Relaxed structures: MoO3

The amount of Bi in MoO3 was varied, by putting it in place of one Mo atom in cells of 32 and 16 atoms. In each cell the atoms and the lattice relaxed.

Bi substituting for Mo in MoO3 (P21/m), 12.5% Bi, spin-polarized, relaxed in r2SCAN+rVV10:
32
Lattice="0 -7.4557 0 2.2115 3.7279 6.8885 -7.7931 -3.7279 0.032" pbc="T T T"
O -0.036 -6.624 0.811
O -0.036 -2.695 0.811
O -3.847 -6.483 0.928
O -3.847 -2.836 0.928
O -5.597 -8.388 1.208
O -1.918 -0.932 1.198
O -5.776 -4.66 1.259
O -1.878 -4.66 1.3
Bi 0.227 -4.66 1.401
Mo 0.267 -0.932 1.443
Mo -3.664 -8.388 1.504
Mo -3.66 -4.66 1.477
O -3.817 -4.66 3.135
O 0.095 -0.932 3.104
O -3.706 -0.932 3.173
O 0.149 -4.66 3.453
O -5.714 -6.493 3.776
O -1.804 -6.465 3.818
O -1.804 -2.855 3.818
O -5.714 -2.827 3.776
Mo -5.87 -6.537 5.444
Mo -5.87 -2.782 5.444
Mo -1.976 -2.805 5.483
Mo -1.976 0.941 5.483
O -3.71 -6.512 5.689
O -3.71 -2.808 5.689
O 0.204 -2.767 5.658
O 0.204 0.903 5.658
O -5.581 -0.932 5.886
O -5.57 -4.66 6.037
O -1.663 -4.66 5.975
O -1.703 -0.932 5.961

Bi substituting for Mo in MoO3 (P21/m), 12.5% Bi, spin-polarized, relaxed in rVV10:
32
Lattice="0 -7.5283 0 2.245 3.7641 7.0325 -7.8983 -3.7641 0.0285" pbc="T T T"
O -0.041 -6.694 0.824
O -0.041 -2.716 0.824
O -3.903 -6.545 0.947
O -3.903 -2.866 0.947
O -5.669 -8.469 1.184
O -1.948 -0.941 1.231
O -5.852 -4.705 1.294
O -1.916 -4.705 1.315
Mo -3.715 -8.469 1.53
Mo -3.715 -4.705 1.514
Bi 0.233 -4.705 1.5
Mo 0.274 -0.941 1.476
O -3.861 -4.705 3.197
O -3.775 -0.941 3.222
O 0.093 -0.941 3.16
O 0.161 -4.705 3.573
O -5.789 -6.552 3.866
O -1.821 -6.524 3.895
O -5.789 -2.858 3.866
O -1.821 -2.886 3.895
Mo -5.946 -6.594 5.559
Mo -5.946 -2.817 5.559
Mo -1.994 -2.831 5.584
Mo -1.994 0.949 5.584
O -3.749 -6.58 5.79
O -3.749 -2.831 5.79
O 0.21 -2.8 5.774
O 0.21 0.918 5.774
O -5.647 -0.941 6.002
O -5.643 -4.705 6.142
O -1.685 -4.705 6.093
O -1.719 -0.941 6.064

Bi substituting for Mo in MoO3 (P21/m), 25% Bi, spin-polarized, relaxed in r2SCAN+rVV10:
16
Lattice="3.9042 3.784 -0.1033 3.9042 -3.784 -0.1033 -2.0278 0 -6.8625" pbc="T T T"
O 1.97 -2.941 -6.177
O 1.97 1.049 -6.177
O 4.076 -0.946 -5.79
O -0.044 -0.946 -5.627
Bi 2.058 -0.946 -5.595
Mo 2.042 2.838 -5.435
O 2.053 2.838 -3.768
O 1.735 -0.946 -3.571
O 3.774 -2.574 -3.199
O 3.774 0.682 -3.199
Mo 3.634 -2.858 -1.547
Mo 3.634 0.966 -1.547
O 5.82 0.912 -1.402
O 1.916 0.98 -1.299
O 3.937 2.838 -1.29
O 3.897 -0.946 -0.931

Bi substituting for Mo in MoO3 (P21/m), 25% Bi, spin-polarized, relaxed in rVV10:
16
Lattice="3.9751 3.8265 -0.1313 3.9751 -3.8265 -0.1313 -2.0174 0 -6.9374" pbc="T T T"
O 2.078 -2.99 -6.285
O 2.078 1.076 -6.285
O 4.234 -0.957 -5.943
O 0.013 -0.957 -5.618
Bi 2.185 -0.957 -5.64
Mo 2.138 2.87 -5.497
O 2.105 2.87 -3.807
O 1.734 -0.957 -3.629
O 3.827 -2.552 -3.266
O 3.827 0.639 -3.266
Mo 3.693 -2.886 -1.595
Mo 3.693 0.972 -1.595
O 5.931 0.906 -1.475
O 4.022 2.87 -1.4
O 1.956 1.007 -1.343
O 3.949 -0.957 -0.956
